Relaxed structures: CdSiAs2

Hydrostatic pressure was applied to CdSiAs2. The atoms and the lattice relaxed at each pressure.

CdSiAs2 (I-42d), relaxed in SCAN+rVV10 (VASP):
{"group": "I-42d", "cell": {"a": 5.888, "c": 10.907}, "sites": [["As", "8d", 0.2106, 0.75, 0.625], ["Cd", "4a", 0, 0, 0], ["Si", "4b", 0, 0, 0.5]]}

CdSiAs2 (I-42d), at 1 GPa, relaxed in HSE06 (VASP):
{"group": "I-42d", "cell": {"a": 5.889, "c": 10.887}, "sites": [["As", "8d", 0.2089, 0.75, 0.625], ["Cd", "4a", 0, 0, 0], ["Si", "4b", 0, 0, 0.5]]}

CdSiAs2 (I-42d), at 1 GPa, relaxed in PBEsol (GPAW):
{"group": "I-42d", "cell": {"a": 5.849, "c": 10.928}, "sites": [["As", "8d", 0.2142, 0.75, 0.625], ["Cd", "4a", 0, 0, 0], ["Si", "4b", 0, 0, 0.5]]}

CdSiAs2 (I-42d), at 1 GPa, relaxed in r2SCAN (VASP):
{"group": "I-42d", "cell": {"a": 5.895, "c": 10.881}, "sites": [["As", "8d", 0.2095, 0.75, 0.625], ["Cd", "4a", 0, 0, 0], ["Si", "4b", 0, 0, 0.5]]}

CdSiAs2 (I-42d), at 1 GPa, relaxed in SCAN+rVV10 (VASP):
{"group": "I-42d", "cell": {"a": 5.86, "c": 10.856}, "sites": [["As", "8d", 0.2109, 0.75, 0.625], ["Cd", "4a", 0, 0, 0], ["Si", "4b", 0, 0, 0.5]]}

CdSiAs2 (I-42d), at 2 GPa, relaxed in HSE06 (VASP):
{"group": "I-42d", "cell": {"a": 5.865, "c": 10.83}, "sites": [["As", "8d", 0.2092, 0.75, 0.625], ["Cd", "4a", 0, 0, 0], ["Si", "4b", 0, 0, 0.5]]}

CdSiAs2 (I-42d), at 2 GPa, relaxed in PBEsol (GPAW):
{"group": "I-42d", "cell": {"a": 5.826, "c": 10.869}, "sites": [["As", "8d", 0.2143, 0.75, 0.625], ["Cd", "4a", 0, 0, 0], ["Si", "4b", 0, 0, 0.5]]}

CdSiAs2 (I-42d), at 2 GPa, relaxed in r2SCAN (VASP):
{"group": "I-42d", "cell": {"a": 5.872, "c": 10.822}, "sites": [["As", "8d", 0.2097, 0.75, 0.625], ["Cd", "4a", 0, 0, 0], ["Si", "4b", 0, 0, 0.5]]}

CdSiAs2 (I-42d), at 2 GPa, relaxed in SCAN+rVV10 (VASP):
{"group": "I-42d", "cell": {"a": 5.836, "c": 10.804}, "sites": [["As", "8d", 0.2111, 0.75, 0.625], ["Cd", "4a", 0, 0, 0], ["Si", "4b", 0, 0, 0.5]]}

CdSiAs2 (I-42d), at 4 GPa, relaxed in HSE06 (VASP):
{"group": "I-42d", "cell": {"a": 5.824, "c": 10.721}, "sites": [["As", "8d", 0.2096, 0.75, 0.625], ["Cd", "4a", 0, 0, 0], ["Si", "4b", 0, 0, 0.5]]}

CdSiAs2 (I-42d), at 4 GPa, relaxed in PBEsol (GPAW):
{"group": "I-42d", "cell": {"a": 5.784, "c": 10.759}, "sites": [["As", "8d", 0.2146, 0.75, 0.625], ["Cd", "4a", 0, 0, 0], ["Si", "4b", 0, 0, 0.5]]}

CdSiAs2 (I-42d), at 4 GPa, relaxed in r2SCAN (VASP):
{"group": "I-42d", "cell": {"a": 5.831, "c": 10.712}, "sites": [["As", "8d", 0.21, 0.75, 0.625], ["Cd", "4a", 0, 0, 0], ["Si", "4b", 0, 0, 0.5]]}

CdSiAs2 (I-42d), at 4 GPa, relaxed in SCAN+rVV10 (VASP):
{"group": "I-42d", "cell": {"a": 5.791, "c": 10.71}, "sites": [["As", "8d", 0.2115, 0.75, 0.625], ["Cd", "4a", 0, 0, 0], ["Si", "4b", 0, 0, 0.5]]}
